Relaxed structures: K2CuIrH6

One point defect at a time was put into K2CuIrH6: Cu vacancy; Ir vacancy. The perfect cell has 60 atoms. Its lattice was held, and the atoms relaxed.

K2CuIrH6 (P-3m1), relaxed in r2SCAN:
{"group": "P-3m1", "cell": {"a": 5.681, "c": 4.947}, "sites": [["Cu", "1b", 0, 0, 0.5], ["H", "6i", 0.1371, 0.2742, 0.7954], ["Ir", "1a", 0, 0, 0], ["K", "2d", "1/3", "2/3", 0.2367]]}

K2CuIrH6 (P-3m1), relaxed in r2SCAN+D3(BJ)-ATM:
{"group": "P-3m1", "cell": {"a": 5.617, "c": 4.928}, "sites": [["Cu", "1b", 0, 0, 0.5], ["H", "6i", 0.1388, 0.2776, 0.7952], ["Ir", "1a", 0, 0, 0], ["K", "2d", "1/3", "2/3", 0.2423]]}

A neutral Cu vacancy in K2CuIrH6 (P-3m1), 60-atom cell, spin-polarized, relaxed in r2SCAN:
{"group": "P-31m", "cell": {"a": 9.839, "c": 9.893}, "sites": [["Cu", "1b", 0, 0, 0.5], ["Cu", "2c", "1/3", "2/3", 0], ["Cu", "2d", "1/3", "2/3", 0.5], ["H", "6k", 0, 0.1321, 0.8471], ["H", "6k", 0, 0.1437, 0.3528], ["H", "12l", 0.1962, 0.5313, 0.8538], ["H", "12l", 0.1973, 0.53, 0.353], ["Ir", "2e", 0, 0, 0.2566], ["Ir", "4h", "1/3", "2/3", 0.2498], ["K", "6k", 0, 0.3221, 0.1283], ["K", "6k", 0, 0.3309, 0.6336]]}

A neutral Cu vacancy in K2CuIrH6 (P-3m1), 60-atom cell, spin-polarized, relaxed in PBEsol:
{"group": "P-31m", "cell": {"a": 9.788, "c": 9.854}, "sites": [["Cu", "1b", 0, 0, 0.5], ["Cu", "2c", "1/3", "2/3", 0], ["Cu", "2d", "1/3", "2/3", 0.5], ["H", "6k", 0, 0.1318, 0.8496], ["H", "6k", 0, 0.1445, 0.3527], ["H", "12l", 0.1958, 0.531, 0.8553], ["H", "12l", 0.1969, 0.5298, 0.3545], ["Ir", "2e", 0, 0, 0.2561], ["Ir", "4h", "1/3", "2/3", 0.2498], ["K", "6k", 0, 0.3221, 0.1302], ["K", "6k", 0, 0.33, 0.6349]]}

A neutral Cu vacancy in K2CuIrH6 (P-3m1), 60-atom cell, spin-polarized, relaxed in r2SCAN+D3(BJ)-ATM:
{"group": "P-31m", "cell": {"a": 9.728, "c": 9.856}, "sites": [["Cu", "1a", 0, 0, 0], ["Cu", "2c", "1/3", "2/3", 0], ["Cu", "2d", "1/3", "2/3", 0.5], ["H", "6k", 0, 0.1337, 0.652], ["H", "6k", 0, 0.1453, 0.1476], ["H", "12l", 0.1945, 0.5297, 0.646], ["H", "12l", 0.1956, 0.5284, 0.1469], ["Ir", "2e", 0, 0, 0.2441], ["Ir", "4h", "1/3", "2/3", 0.2503], ["K", "6k", 0, 0.322, 0.3752], ["K", "6k", 0, 0.3311, 0.8689]]}

A neutral Ir vacancy in K2CuIrH6 (P-3m1), 60-atom cell, spin-polarized, relaxed in r2SCAN:
{"group": "P-31m", "cell": {"a": 9.839, "c": 9.893}, "sites": [["Cu", "2e", 0, 0, 0.2413], ["Cu", "4h", "1/3", "2/3", 0.2499], ["H", "6k", 0, 0.1245, 0.6189], ["H", "6k", 0, 0.1418, 0.1618], ["H", "12l", 0.1962, 0.5303, 0.1028], ["H", "12l", 0.1964, 0.5296, 0.6024], ["Ir", "1b", 0, 0, 0.5], ["Ir", "2c", "1/3", "2/3", 0], ["Ir", "2d", "1/3", "2/3", 0.5], ["K", "6k", 0, 0.3249, 0.8883], ["K", "6k", 0, 0.3344, 0.3786]]}

A neutral Ir vacancy in K2CuIrH6 (P-3m1), 60-atom cell, spin-polarized, relaxed in PBEsol:
{"group": "P-31m", "cell": {"a": 9.788, "c": 9.854}, "sites": [["Cu", "2e", 0, 0, 0.2415], ["Cu", "4h", "1/3", "2/3", 0.25], ["H", "6k", 0, 0.1245, 0.6211], ["H", "6k", 0, 0.1417, 0.1602], ["H", "12l", 0.1958, 0.5298, 0.1043], ["H", "12l", 0.1959, 0.5292, 0.6038], ["Ir", "1b", 0, 0, 0.5], ["Ir", "2c", "1/3", "2/3", 0], ["Ir", "2d", "1/3", "2/3", 0.5], ["K", "6k", 0, 0.325, 0.8889], ["K", "6k", 0, 0.334, 0.3792]]}

A neutral Ir vacancy in K2CuIrH6 (P-3m1), 60-atom cell, spin-polarized, relaxed in r2SCAN+D3(BJ)-ATM:
{"group": "P-31m", "cell": {"a": 9.728, "c": 9.856}, "sites": [["Cu", "2e", 0, 0, 0.2406], ["Cu", "4h", "1/3", "2/3", 0.2499], ["H", "6k", 0, 0.1259, 0.3806], ["H", "6k", 0, 0.143, 0.8395], ["H", "12l", 0.1946, 0.5287, 0.8969], ["H", "12l", 0.1947, 0.528, 0.3974], ["Ir", "1b", 0, 0, 0.5], ["Ir", "2c", "1/3", "2/3", 0], ["Ir", "2d", "1/3", "2/3", 0.5], ["K", "6k", 0, 0.3246, 0.1128], ["K", "6k", 0, 0.3345, 0.623]]}
